Relaxed structures: MoSeTe

Sheets with different numbers of (0001) layers were taken from layered MoSeTe, stacked as in the bulk. Indices refer to the conventional cell of the ordered crystal (R3m). Each sheet stands free in vacuum, and its atoms and in-plane lattice relaxed.

A sheet of MoSeTe (R3m), 5 layers, relaxed in PBE+D3(BJ) (GPAW):
15
Lattice="3.3878 0 0 -1.6939 2.934 0 0 0 42.6671" pbc="T T F"
Te 1.694 0.978 6.506
Mo 0 1.956 8.376
Se 1.694 0.978 9.996
Te 0 0 13.057
Mo 1.694 0.978 14.926
Se 0 0 16.542
Te 0 1.956 19.598
Mo 0 0 21.466
Se 0 1.956 23.083
Te 1.694 0.978 26.14
Mo 0 1.956 28.009
Se 1.694 0.978 29.623
Te 0 0 32.66
Mo 1.694 0.978 34.527
Se 0 0 36.149
